Crystal record: Ca2ScAsO6 (I4/m)

This crystal was modelled from Sr2ScVO6 (I4/m; itself made from SrTiO3 by substitution) by replacing Sr by Ca, then replacing V by As.

Method
The geometry is from PBEsol (VASP, 520 eV cutoff) under symmetry constraints. Values from the machine-learned potential CHGNet 0.3.0+D3(BJ) follow a separate relaxation.

Computing times, on virtual CPUs of a shared server
Method | k-points | One run
PBEsol (VASP) | 6×6×6 | 4.1 min on 1 CPU
CHGNet 0.3.0+D3(BJ) | n/a | under 1 s on 1 CPU
One run is the wall time to compute the 10-atom cell from scratch, at fixed geometry with those k-points, plus any analysis of its bands, orbitals and charges, which differs between methods.

A machine-learned potential finds that this structure, once disturbed, distorts and gains at least 10 meV per atom.

Structure
The crystal is tetragonal (I4/m). Its primitive cell in extended XYZ format, in Å:
10
Lattice="-2.6882 -2.6882 -3.8838 2.6882 2.6882 -3.8838 2.6882 -2.6882 3.8838" pbc="T T T"
O 1.736 -1.114 0
O 1.114 -3.641 0
O 1.574 0.952 -3.884
O 0.952 -1.574 -3.884
O 0 0 -2.044
O 0 0 -5.724
Sc 0 0 0
As 0 0 -3.884
Ca 2.688 0 -1.942
Ca 0 -2.688 -1.942

Ca has 8 O at 2.43 to 2.69 Å; Sc has 6 O at 2.04 to 2.06 Å; As has 6 O at 1.84 Å.

Stability
At 0 K, CHGNet 0.3.0+D3(BJ) finds it unstable, with imaginary vibration at the zone centre (down to 64i cm⁻¹).

Properties
Method | Band gap (eV) | Formation energy (eV/atom) | Volume per atom (Å³) | Harmonic-mean electron mass (m_e)
PBEsol | 3.27 | −2.743 | 11.23 | 0.593
CHGNet 0.3.0+D3(BJ) | n/a | n/a | 11.44 | n/a

In PBEsol the valence edge is mainly O p; the conduction edge is mainly Sc d and As s.